Relaxed structures: In

In pure In, one In atom in 32 was replaced by Ag or Cd. All runs used one cell of 32 atoms, in which the atoms and the lattice relaxed.

Ag substituting for In in In (Im-3m), 1 in 32, relaxed in PBEsol (VASP):
{"group": "Fm-3m", "cell": {"a": 14.836}, "sites": [["Ag", "4a", 0, 0, 0], ["In", "4b", 0, 0, 0.5], ["In", "8c", 0.25, 0.25, 0.25], ["In", "24d", 0, 0.25, 0.25], ["In", "24e", 0, 0, 0.2542], ["In", "32f", 0.1179, 0.1179, 0.1179], ["In", "32f", 0.1269, 0.1269, 0.3731]]}

Cd substituting for In in In (Im-3m), 1 in 32, relaxed in PBEsol (VASP):
{"group": "Fm-3m", "cell": {"a": 14.879}, "sites": [["Cd", "4a", 0, 0, 0], ["In", "4b", 0, 0, 0.5], ["In", "8c", 0.25, 0.25, 0.25], ["In", "24d", 0, 0.25, 0.25], ["In", "24e", 0, 0, 0.2508], ["In", "32f", 0.123, 0.123, 0.123], ["In", "32f", 0.1256, 0.1256, 0.3744]]}
